Orthorhombic K4HfCO6 from first principles

K4HfCO6 was built from K4TiCO6 (C2; itself made from Li2CO3 by substitution) by replacing Ti by Hf.

Structure relaxed by PBEsol in a DFT program. Also run on that structure: the hybrid B3LYP. Relaxed separately: the machine-learned potential CHGNet 0.3.0 and r2SCAN.

Computing times, on virtual CPUs of a shared Intel Xeon (Granite Rapids) server
Method | k-points | One run
PBEsol | 5×5×5 | 2.6 min on 1 CPU
r2SCAN | 5×5×5 | 77 s on 1 CPU
B3LYP | 3×3×3 | 5.1 min on 1 CPU
CHGNet 0.3.0 | n/a | under 1 s on 1 CPU
One run is the wall time to compute the 12-atom cell from scratch, at fixed geometry with those k-points, plus any analysis of its bands, orbitals and charges, which differs between methods.

The formation energy's elemental references include diamond-cubic C.

Property | Method and value
Band gap (eV) | PBEsol gives 3.36, B3LYP gives 5.13, r2SCAN gives 3.82
Formation energy (eV/atom) | PBEsol gives −2.046, r2SCAN gives −2.173
Volume per atom (Å³) | PBEsol gives 17.40, CHGNet 0.3.0 gives 18.28, r2SCAN gives 17.56
Bulk modulus (GPa) | CHGNet 0.3.0 gives 35
Harmonic-mean electron mass (m_e) | PBEsol gives 0.553, r2SCAN gives 0.568

In PBEsol the gap is indirect; the valence edge is mainly O p; the conduction edge is mainly K s and O s.

At 0 K, CHGNet 0.3.0 finds no imaginary vibration at the zone centre.

The crystal is orthorhombic, Imm2 (No. 44), with a = 6.695 Å, b = 10.196 Å, c = 6.119 Å. Its sites are C 2b (1/2, 0, 0.049); O 2a (0, 0, 0.661), 2b (1/2, 0, 0.260), 4d (0, 0.1668, 0.133), 4c (0.334, 0, 0.940); K 8e (0.246, 0.1618, 0.477); Hf 2a (0, 0, 0.978). K has 4 O at 2.59 to 2.72 Å; Hf has 5 O at 1.94 to 2.25 Å; C has 3 O at 1.29 to 1.30 Å.